Crystal record: MgNi5 (Cmmm)

The starting structure is a calculated one from the Open Quantum Materials Database.

We optimised the atoms and lattice with plane-wave PBEsol in VASP, keeping the symmetry. We then ran the hybrid HSE06 (our DFT code) on the result. For comparison we relaxed it with the machine-learned potential SevenNet-0.

Computing times, on virtual CPUs of a shared AMD EPYC server
Method | k-points | One run
PBEsol (VASP) | 12×12×11 | not given
r2SCAN (our DFT code) | 12×12×11 | 66 s on 2 CPUs
HSE06 (our DFT code) | 10×10×9 | 57 s on 16 CPUs
SevenNet-0 | n/a | under 1 s on 1 CPU
PBEsol+DMFT (w2dynamics) | 10×10×10 | not given
One run is the wall time to compute the 6-atom cell from scratch, at fixed geometry with those k-points, plus any analysis of its bands, orbitals and charges, which differs between methods. DMFT's k-points and times are for primitive cells, which can have fewer atoms, and one run covers its bands and all the iterations of its loop.

The anisotropy is the energy with the spins across an axis, as a mean over such directions, less that with them along it. Here that axis is the orthorhombic axis of 10.68 Å. It is the spin-orbit part alone, with no dipolar or shape energy, for a perfectly ordered crystal at 0 K, from the magnetic force theorem on a finer k-mesh than the one listed (in the first method, 19×19×18). In tests on 17 metals, PBEsol gave the measured sign for 16, but came within a factor of two for only 10. HSE06 tends to make a metal's bands too wide and its moments too large, so a GGA is often nearer to measurement. Bulk MgNi5 was computed with parallel spins. At its relaxed geometry under PBEsol, one antiparallel start ends within 15 meV per magnetic atom, so the true order is left open.

Formation energy (eV/atom): PBEsol gives −0.031, SevenNet-0 gives −0.035
Spin moment per atom (μB): PBEsol gives 0.31, HSE06 gives 0.54
Volume per atom (Å³): PBEsol gives 11.18, SevenNet-0 gives 11.61
Magnetocrystalline anisotropy (positive for an easy axis), in meV/atom: PBEsol gives −0.009

It has no band gap in PBEsol, and the states at the Fermi level are mainly Ni d. It has none in HSE06 either. Dynamical mean-field theory (PBEsol+DMFT in w2dynamics; U = 8.5 eV and J = 0.93 eV on Ni d) describes the paramagnet at 600 K. Such results depend on U and J. The paramagnet is a Fermi liquid. It has a mass enhancement of 2.1 and no large unscreened d moment.

At 0 K, PBEsol in our DFT code finds no imaginary vibration at the zone centre.

{"space_group": "Cmmm (No. 65)", "abc_angstrom": [3.558, 10.678, 3.532], "angles": [90, 90, 90], "sites": [["Mg", "2a", 0, 0, 0], ["Ni", "2c", 0, 0.5, 0.5], ["Ni", "4i", 0, 0.3278, 0], ["Ni", "4j", 0, 0.1734, 0.5]]}